Relaxed structures: CsRb3Zn2Sn2

In CsRb3Zn2Sn2, every Zn atom was replaced by Mg, Cu or Pb. Each began in the structure of CsRb3Zn2Sn2, and the atoms and the lattice relaxed within its symmetry.

CsRb3Zn2Sn2 (Pm), relaxed in LDA (SIESTA):
{"group": "Pm", "cell": {"a": 6.524, "b": 6.435, "c": 7.137, "beta": 108.2}, "sites": [["Cs", "1a", 0.0275, 0, 0.9966], ["Rb", "1a", 0.6807, 0, 0.3217], ["Rb", "1b", 0.2991, 0.5, 0.331], ["Rb", "1b", 0.9502, 0.5, 0.6585], ["Sn", "1a", 0.2626, 0, 0.5662], ["Sn", "1b", 0.7194, 0.5, 0.0819], ["Zn", "2c", 0.4844, 0.2527, 0.8254]]}

CsRb3Mg2Sn2 (Pm), relaxed in r2SCAN (VASP):
{"group": "Pm", "cell": {"a": 7.286, "b": 6.741, "c": 7.496, "beta": 104.79}, "sites": [["Cs", "1a", 0.0283, 0, 0.0219], ["Mg", "2c", 0.4866, 0.2501, 0.8251], ["Rb", "1a", 0.6859, 0, 0.3539], ["Rb", "1b", 0.2928, 0.5, 0.2994], ["Rb", "1b", 0.9512, 0.5, 0.6336], ["Sn", "1a", 0.2502, 0, 0.5723], ["Sn", "1b", 0.7268, 0.5, 0.0754]]}

CsRb3Mg2Sn2 (Pm), relaxed in LDA (SIESTA):
{"group": "Pm", "cell": {"a": 7.031, "b": 6.529, "c": 7.191, "beta": 104.04}, "sites": [["Cs", "1a", 0.0257, 0, 0.0178], ["Mg", "2c", 0.4863, 0.25, 0.8261], ["Rb", "1a", 0.6816, 0, 0.3572], ["Rb", "1b", 0.298, 0.5, 0.2967], ["Rb", "1b", 0.9512, 0.5, 0.6361], ["Sn", "1a", 0.2375, 0, 0.5607], ["Sn", "1b", 0.7417, 0.5, 0.0861]]}

CsRb3Cu2Sn2 (Pm), relaxed in r2SCAN (VASP):
{"group": "Pm", "cell": {"a": 6.3, "b": 6.781, "c": 8.075, "beta": 112.95}, "sites": [["Cs", "1a", 0.0606, 0, 0.9692], ["Cu", "2c", 0.4743, 0.3093, 0.7982], ["Rb", "1a", 0.7301, 0, 0.308], ["Rb", "1b", 0.2541, 0.5, 0.3569], ["Rb", "1b", 0.9147, 0.5, 0.6789], ["Sn", "1a", 0.3823, 0, 0.613], ["Sn", "1b", 0.6179, 0.5, 0.0843]]}

CsRb3Cu2Sn2 (Pm), relaxed in LDA (SIESTA):
{"group": "Pm", "cell": {"a": 6.028, "b": 6.605, "c": 7.682, "beta": 113.08}, "sites": [["Cs", "1a", 0.0599, 0, 0.9685], ["Cu", "2c", 0.4754, 0.3097, 0.7996], ["Rb", "1a", 0.7276, 0, 0.3035], ["Rb", "1b", 0.2544, 0.5, 0.3576], ["Rb", "1b", 0.9135, 0.5, 0.6765], ["Sn", "1a", 0.3761, 0, 0.601], ["Sn", "1b", 0.626, 0.5, 0.1004]]}

CsRb3Pb2Sn2 (Pm), relaxed in LDA (SIESTA):
{"group": "Pm", "cell": {"a": 7.04, "b": 6.652, "c": 7.094, "beta": 106.42}, "sites": [["Cs", "1a", 0.9773, 0, 0.9916], ["Pb", "2c", 0.872, 0.2536, 0.4391], ["Rb", "1a", 0.3509, 0, 0.6945], ["Rb", "1b", 0.3166, 0.5, 0.3314], ["Rb", "1b", 0.6286, 0.5, 0.9606], ["Sn", "1a", 0.5169, 0, 0.2585], ["Sn", "1b", 0.0724, 0.5, 0.7935]]}
